Tetragonal PbZrTe3 from first principles

This crystal was built from PbZrS3 (P4mm; itself made from PbTiO3 by substitution) by replacing S by Te.

Method
PBE: plane-wave DFT (VASP), gave the structure
HSE06@PBE: hybrid DFT (GPAW), at the PBE geometry
MACE-MPA-0: machine-learned potential, relaxed for itself
SCAN: meta-GGA DFT (VASP), at the PBE geometry

Computing times, on virtual CPUs of a shared server
Method | k-points | One run
PBE (VASP) | 5×5×4 | not given
SCAN (VASP) | 5×5×4 | not given
HSE06@PBE (GPAW) | 3×3×2 | 50 s on 2 CPUs
MACE-MPA-0 | n/a | under 1 s on 1 CPU
One run is the wall time to compute the 5-atom cell from scratch, at fixed geometry with those k-points, plus any analysis of its bands, orbitals and charges, which differs between methods.

A machine-learned potential finds that this structure, once disturbed, distorts and gains at least 132 meV per atom. Spin-orbit coupling is left out of the properties listed below, though the crystal holds Pb and Te.

Structure
The crystal is tetragonal (P4mm). Its primitive cell in POSCAR format:
PbZrTe3
1.0
5.5403 0 0
0 5.5403 0
0 0 6.3825
Te Zr Pb
3 1 1
Direct
0 0.5 0.4493
0.5 0 0.4493
0.5 0.5 0.004
0.5 0.5 0.5915
0 0 0.196

Zr has 5 Te at 2.63 to 2.92 Å.

Properties
Property | PBE | HSE06@PBE | MACE-MPA-0 | SCAN
Band gap (eV) | 0.14 | 0.70 | n/a | 0.37
Formation energy (eV/atom) | −0.438 | n/a | −0.462 | n/a
Volume per atom (Å³) | 39.18 | n/a | 38.41 | n/a

G0W0@LDA in the program ABINIT has no result, as it failed a test of convergence. G0W0@PBE in the program VASP has no result, as it needs a gap in the underlying bands, and they have none.

Stability
At 0 K, MACE-MPA-0 finds it unstable, with imaginary vibration at the zone centre (down to 35i cm⁻¹).